Relaxed structures: ScTaC2

In ScTaC2, one Ta atom in 7 was replaced by Zr, W or Pb. All runs used one cell of 28 atoms, in which the atoms and the lattice relaxed.

Zr substituting for Ta in ScTaC2 (R-3m), 1 in 7, relaxed in PBEsol (GPAW):
{"group": "R-3", "cell": {"a": 8.439, "c": 15.799}, "sites": [["C", "6c", 0, 0, 0.2545], ["C", "18f", 0.047, 0.2374, 0.4119], ["C", "18f", 0.0492, 0.2447, 0.9204], ["Sc", "3b", 0, 0, 0.5], ["Sc", "18f", 0.0493, 0.2387, 0.1666], ["Ta", "18f", 0.0476, 0.2377, 0.6668], ["Zr", "3a", 0, 0, 0]]}

Pb substituting for Ta in ScTaC2 (R-3m), 1 in 7, relaxed in PBEsol (GPAW):
{"group": "R-3", "cell": {"a": 8.497, "c": 15.814}, "sites": [["C", "6c", 0, 0, 0.2529], ["C", "18f", 0.0452, 0.236, 0.4114], ["C", "18f", 0.0511, 0.256, 0.9191], ["Pb", "3a", 0, 0, 0], ["Sc", "3b", 0, 0, 0.5], ["Sc", "18f", 0.0495, 0.2384, 0.1653], ["Ta", "18f", 0.0463, 0.2349, 0.6664]]}
